Relaxed structures: Pb2Fe2OS2F2

Hydrostatic pressure was applied to Pb2Fe2OS2F2. The atoms and the lattice relaxed at each pressure.

Pb2Fe2OS2F2 (I4/mmm), at 2 GPa, spin-polarized, relaxed in r2SCAN:
{"group": "I4/mmm", "cell": {"a": 3.974, "c": 18.357}, "sites": [["F", "4d", 0, 0.5, 0.25], ["Fe", "4c", 0, 0.5, 0], ["O", "2a", 0, 0, 0], ["Pb", "4e", 0, 0, 0.1671], ["S", "4e", 0, 0, 0.4088]]}

Pb2Fe2OS2F2 (I4/mmm), at 2 GPa, spin-polarized, relaxed in PBEsol:
{"group": "I4/mmm", "cell": {"a": 3.883, "c": 18.319}, "sites": [["F", "4d", 0, 0.5, 0.25], ["Fe", "4c", 0, 0.5, 0], ["O", "2a", 0, 0, 0], ["Pb", "4e", 0, 0, 0.1652], ["S", "4e", 0, 0, 0.4117]]}

Pb2Fe2OS2F2 (I4/mmm), at 2 GPa, spin-polarized, relaxed in HSE06:
{"group": "I4/mmm", "cell": {"a": 4.014, "c": 18.298}, "sites": [["F", "4d", 0, 0.5, 0.25], ["Fe", "4c", 0, 0.5, 0], ["O", "2a", 0, 0, 0], ["Pb", "4e", 0, 0, 0.1674], ["S", "4e", 0, 0, 0.4075]]}

Pb2Fe2OS2F2 (I4/mmm), at 2 GPa, spin-polarized, relaxed in HISS:
{"group": "I4/mmm", "cell": {"a": 4.009, "c": 18.273}, "sites": [["F", "4d", 0, 0.5, 0.25], ["Fe", "4c", 0, 0.5, 0], ["O", "2a", 0, 0, 0], ["Pb", "4e", 0, 0, 0.1679], ["S", "4e", 0, 0, 0.4065]]}

Pb2Fe2OS2F2 (I4/mmm), at 4 GPa, spin-polarized, relaxed in r2SCAN:
{"group": "I4/mmm", "cell": {"a": 3.957, "c": 18.137}, "sites": [["F", "4d", 0, 0.5, 0.25], ["Fe", "4c", 0, 0.5, 0], ["O", "2a", 0, 0, 0], ["Pb", "4e", 0, 0, 0.1668], ["S", "4e", 0, 0, 0.4081]]}

Pb2Fe2OS2F2 (I4/mmm), at 4 GPa, spin-polarized, relaxed in PBEsol:
{"group": "I4/mmm", "cell": {"a": 3.859, "c": 18.046}, "sites": [["F", "4d", 0, 0.5, 0.25], ["Fe", "4c", 0, 0.5, 0], ["O", "2a", 0, 0, 0], ["Pb", "4e", 0, 0, 0.1643], ["S", "4e", 0, 0, 0.4118]]}

Pb2Fe2OS2F2 (I4/mmm), at 4 GPa, spin-polarized, relaxed in HSE06:
{"group": "I4/mmm", "cell": {"a": 3.995, "c": 18.058}, "sites": [["F", "4d", 0, 0.5, 0.25], ["Fe", "4c", 0, 0.5, 0], ["O", "2a", 0, 0, 0], ["Pb", "4e", 0, 0, 0.167], ["S", "4e", 0, 0, 0.4069]]}

Pb2Fe2OS2F2 (I4/mmm), at 4 GPa, spin-polarized, relaxed in HISS:
{"group": "I4/mmm", "cell": {"a": 3.991, "c": 18.04}, "sites": [["F", "4d", 0, 0.5, 0.25], ["Fe", "4c", 0, 0.5, 0], ["O", "2a", 0, 0, 0], ["Pb", "4e", 0, 0, 0.1675], ["S", "4e", 0, 0, 0.406]]}

Pb2Fe2OS2F2 (I4/mmm), at 6 GPa, spin-polarized, relaxed in r2SCAN (doubtful: two programs disagree under PBEsol):
{"group": "I4/mmm", "cell": {"a": 3.941, "c": 17.936}, "sites": [["F", "4d", 0, 0.5, 0.25], ["Fe", "4c", 0, 0.5, 0], ["O", "2a", 0, 0, 0], ["Pb", "4e", 0, 0, 0.1664], ["S", "4e", 0, 0, 0.4075]]}

Pb2Fe2OS2F2 (I4/mmm), at 6 GPa, spin-polarized, relaxed in PBEsol (doubtful: two programs disagree under PBEsol):
{"group": "I4/mmm", "cell": {"a": 3.825, "c": 17.825}, "sites": [["F", "4d", 0, 0.5, 0.25], ["Fe", "4c", 0, 0.5, 0], ["O", "2a", 0, 0, 0], ["Pb", "4e", 0, 0, 0.1632], ["S", "4e", 0, 0, 0.4121]]}

Pb2Fe2OS2F2 (I4/mmm), at 6 GPa, spin-polarized, relaxed in HSE06:
{"group": "I4/mmm", "cell": {"a": 3.979, "c": 17.842}, "sites": [["F", "4d", 0, 0.5, 0.25], ["Fe", "4c", 0, 0.5, 0], ["O", "2a", 0, 0, 0], ["Pb", "4e", 0, 0, 0.1666], ["S", "4e", 0, 0, 0.4063]]}

Pb2Fe2OS2F2 (I4/mmm), at 6 GPa, spin-polarized, relaxed in HISS:
{"group": "I4/mmm", "cell": {"a": 3.976, "c": 17.83}, "sites": [["F", "4d", 0, 0.5, 0.25], ["Fe", "4c", 0, 0.5, 0], ["O", "2a", 0, 0, 0], ["Pb", "4e", 0, 0, 0.1672], ["S", "4e", 0, 0, 0.4054]]}
